Ca2Si3 (Immm)

Ca2Si3 was built from Ca2Al3 (Immm) by replacing Al by Si.

The geometry is from r2SCAN (500 eV cutoff) under symmetry constraints. Values from the hybrid HSE06 follow a separate relaxation.

Computing times, on virtual CPUs of a shared AMD EPYC server
Method | k-points | One run
r2SCAN | 10×10×10 | 46 s on 1 CPU
r2SCAN+D3(BJ)-ATM | 10×10×10 | 35 s on 1 CPU
HISS | 8×8×8 | 37 s on 4 CPUs
HSE06 | 8×8×8 | 37 s on 4 CPUs
One run is the wall time to compute the 5-atom cell from scratch, at fixed geometry with those k-points, plus any analysis of its bands, orbitals and charges, which differs between methods.

The plasma energy is the unscreened one, from the bands' slopes on the Fermi surface, which was sampled on a fine grid of its own, and not on the k-mesh. It is not the plasmon's energy, which is shifted by transitions between bands. Among metals that have been measured, Drude fits to optical data mostly come within 10% of such values for simple and noble metals. They are up to about 40% lower for transition metals and their compounds, and lower still for strongly correlated ones. The mean over directions is a root mean square. The resistivity is only the part that phonons cause in a perfect, ordered crystal, by the Boltzmann equation with harmonic phonons and no thermal expansion. In tests, half of 74 compounds measured 1.1 to 2 times r2SCAN's value, or 1.2 to 2.1 times PBEsol's, in part from their defects. A quarter measured more, carbides often several times as much, and a few about a third less than was computed. The mean over directions is the inverse of the mean conductivity, and is near a polycrystal's value. HSE06 tends to make a metal's bands too wide and its moments too large, so a GGA is often nearer to measurement.

Property | r2SCAN | HSE06
Formation energy (eV/atom) | −0.356 | −0.281
Volume per atom (Å³) | 20.88 | 20.91
Resistivity from phonons at 300 K (mean over directions), in μΩ cm | 28.4 | n/a
Drude plasma energy (mean over directions), in eV | 5.56 | n/a

It has no band gap in r2SCAN. It has none in HISS or HSE06 either.

At 0 K, r2SCAN finds no imaginary vibration in a supercell of 320 atoms.

The crystal is orthorhombic (Immm). Its primitive cell in fractional coordinates:
a, b, c = 5.728, 5.728, 5.728 Å; α, β, γ = 139.04°, 119.78°, 75.41°
Si 0 0.5 0.5
Si 0.2883 0 0.2883
Si 0.7117 0 0.7117
Ca 0.2845 0.2845 0
Ca 0.7155 0.7155 0